Relaxed structures: Cu2FeSnS4

A uniaxial stress strained Cu2FeSnS4 along [100]. Positive strain is tensile. The atoms and the rest of the lattice relaxed, so that the only stress is the imposed one.

Cu2FeSnS4 (Fmm2), spin-polarized, relaxed in r2SCAN (GPAW):
{"group": "Fmm2", "cell": {"a": 7.707, "b": 7.709, "c": 10.649}, "sites": [["Cu", "8b", 0.25, 0.25, 0.2498], ["Fe", "4a", 0, 0, 0.0004], ["S", "8c", 0, 0.2395, 0.1316], ["S", "8d", 0.2388, 0, 0.8685], ["Sn", "4a", 0, 0, 0.4998]]}

Cu2FeSnS4 (Fmm2), +0.5% uniaxial strain along [100], spin-polarized, relaxed in PBEsol (VASP):
{"group": "Fmm2", "cell": {"a": 7.611, "b": 7.641, "c": 10.482}, "sites": [["Cu", "8b", 0.25, 0.25, 0.2507], ["Fe", "4a", 0, 0, 0.999], ["S", "8c", 0, 0.2298, 0.1326], ["S", "8d", 0.2318, 0, 0.8667], ["Sn", "4a", 0, 0, 0.501]]}

Cu2FeSnS4 (Fmm2), +1% uniaxial strain along [100], spin-polarized, relaxed in PBEsol (VASP):
{"group": "Fmm2", "cell": {"a": 7.61, "b": 7.679, "c": 10.448}, "sites": [["Cu", "8b", 0.25, 0.25, 0.2511], ["Fe", "4a", 0, 0, 0.9989], ["S", "8c", 0, 0.2296, 0.1324], ["S", "8d", 0.2321, 0, 0.8663], ["Sn", "4a", 0, 0, 0.5015]]}

Cu2FeSnS4 (Fmm2), +1.5% uniaxial strain along [100], spin-polarized, relaxed in PBEsol (VASP):
{"group": "Fmm2", "cell": {"a": 7.609, "b": 7.717, "c": 10.414}, "sites": [["Cu", "8b", 0.25, 0.25, 0.2514], ["Fe", "4a", 0, 0, 0.9989], ["S", "8c", 0, 0.2294, 0.1322], ["S", "8d", 0.2324, 0, 0.866], ["Sn", "4a", 0, 0, 0.502]]}

Cu2FeSnS4 (Fmm2), +1.5% uniaxial strain along [100], spin-polarized, relaxed in r2SCAN (GPAW):
{"group": "Fmm2", "cell": {"a": 7.711, "b": 7.822, "c": 10.546}, "sites": [["Cu", "8b", 0.25, 0.25, 0.2512], ["Fe", "4a", 0, 0, 0.9998], ["S", "8c", 0, 0.2389, 0.1309], ["S", "8d", 0.2399, 0, 0.8674], ["Sn", "4a", 0, 0, 0.5011]]}

Cu2FeSnS4 (Fmm2), +1.5% uniaxial strain along [100], other dimensions held, spin-polarized, relaxed in PBEsol (VASP):
{"group": "Fmm2", "cell": {"a": 7.613, "b": 7.717, "c": 10.515}, "sites": [["Cu", "8b", 0.25, 0.25, 0.2514], ["Fe", "4a", 0, 0, 0.999], ["S", "8c", 0, 0.2295, 0.132], ["S", "8d", 0.2323, 0, 0.8663], ["Sn", "4a", 0, 0, 0.5018]]}
